Relaxed structures: Mg4CdZnO6

In Mg4CdZnO6, every Cd atom was replaced by Sn or Hg. Each began in the structure of Mg4CdZnO6, and the atoms and the lattice relaxed within its symmetry.

Mg4CdZnO6 (C2/m), relaxed in HSE06:
{"group": "C2/m", "cell": {"a": 15.879, "b": 3.038, "c": 5.281, "beta": 109.29}, "sites": [["Cd", "2d", 0, 0.5, 0.5], ["Mg", "4i", 0.1694, 0, 0.8381], ["Mg", "4i", 0.1699, 0.5, 0.3349], ["O", "4i", 0.0885, 0.5, 0.9348], ["O", "4i", 0.0943, 0, 0.4167], ["O", "4i", 0.249, 0.5, 0.753], ["Zn", "2a", 0, 0, 0]]}

Mg4CdZnO6 (C2/m), relaxed in r2SCAN+D3(BJ)-ATM:
{"group": "C2/m", "cell": {"a": 15.847, "b": 3.029, "c": 5.265, "beta": 109.25}, "sites": [["Cd", "2d", 0, 0.5, 0.5], ["Mg", "4i", 0.1693, 0, 0.8381], ["Mg", "4i", 0.1701, 0.5, 0.3352], ["O", "4i", 0.0887, 0.5, 0.9356], ["O", "4i", 0.0947, 0, 0.4169], ["O", "4i", 0.2489, 0.5, 0.7529], ["Zn", "2a", 0, 0, 0]]}

Mg4SnZnO6 (C2/m), unstable to distortion according to a learned potential, relaxed in PBEsol:
{"group": "C2/m", "cell": {"a": 16.305, "b": 3.05, "c": 5.372, "beta": 107.62}, "sites": [["Mg", "4i", 0.1719, 0, 0.8446], ["Mg", "4i", 0.1732, 0.5, 0.3394], ["O", "4i", 0.0875, 0.5, 0.9524], ["O", "4i", 0.1065, 0, 0.441], ["O", "4i", 0.2496, 0, 0.2382], ["Sn", "2d", 0, 0.5, 0.5], ["Zn", "2a", 0, 0, 0]]}

Mg4SnZnO6 (C2/m), unstable to distortion according to a learned potential, relaxed in r2SCAN:
{"group": "C2/m", "cell": {"a": 16.327, "b": 3.041, "c": 5.371, "beta": 107.55}, "sites": [["Mg", "4i", 0.1724, 0, 0.8445], ["Mg", "4i", 0.1733, 0.5, 0.3391], ["O", "4i", 0.0877, 0.5, 0.952], ["O", "4i", 0.1072, 0, 0.4419], ["O", "4i", 0.2495, 0, 0.2377], ["Sn", "2d", 0, 0.5, 0.5], ["Zn", "2a", 0, 0, 0]]}

Mg4SnZnO6 (C2/m), unstable to distortion according to a learned potential, relaxed in r2SCAN+D3(BJ)-ATM:
{"group": "C2/m", "cell": {"a": 16.288, "b": 3.032, "c": 5.351, "beta": 107.67}, "sites": [["Mg", "4i", 0.1722, 0, 0.8443], ["Mg", "4i", 0.1735, 0.5, 0.3391], ["O", "4i", 0.088, 0.5, 0.9516], ["O", "4i", 0.107, 0, 0.4401], ["O", "4i", 0.2497, 0, 0.2382], ["Sn", "2d", 0, 0.5, 0.5], ["Zn", "2a", 0, 0, 0]]}

Mg4HgZnO6 (C2/m), unstable to distortion according to a learned potential, relaxed in PBEsol:
{"group": "C2/m", "cell": {"a": 16.018, "b": 3.049, "c": 5.337, "beta": 108.69}, "sites": [["Hg", "2d", 0, 0.5, 0.5], ["Mg", "4i", 0.1692, 0, 0.8398], ["Mg", "4i", 0.1718, 0.5, 0.3372], ["O", "4i", 0.0886, 0.5, 0.9463], ["O", "4i", 0.1001, 0, 0.4237], ["O", "4i", 0.249, 0.5, 0.7558], ["Zn", "2a", 0, 0, 0]]}

Mg4HgZnO6 (C2/m), unstable to distortion according to a learned potential, relaxed in r2SCAN:
{"group": "C2/m", "cell": {"a": 16.029, "b": 3.043, "c": 5.331, "beta": 108.5}, "sites": [["Hg", "2d", 0, 0.5, 0.5], ["Mg", "4i", 0.1697, 0, 0.8408], ["Mg", "4i", 0.1719, 0.5, 0.3377], ["O", "4i", 0.0888, 0.5, 0.9472], ["O", "4i", 0.1007, 0, 0.4261], ["O", "4i", 0.2492, 0.5, 0.7561], ["Zn", "2a", 0, 0, 0]]}

Mg4HgZnO6 (C2/m), unstable to distortion according to a learned potential, relaxed in r2SCAN+D3(BJ)-ATM:
{"group": "C2/m", "cell": {"a": 15.995, "b": 3.036, "c": 5.313, "beta": 108.7}, "sites": [["Hg", "2d", 0, 0.5, 0.5], ["Mg", "4i", 0.1697, 0, 0.8401], ["Mg", "4i", 0.172, 0.5, 0.3373], ["O", "4i", 0.0891, 0.5, 0.9459], ["O", "4i", 0.1004, 0, 0.4233], ["O", "4i", 0.249, 0.5, 0.7557], ["Zn", "2a", 0, 0, 0]]}
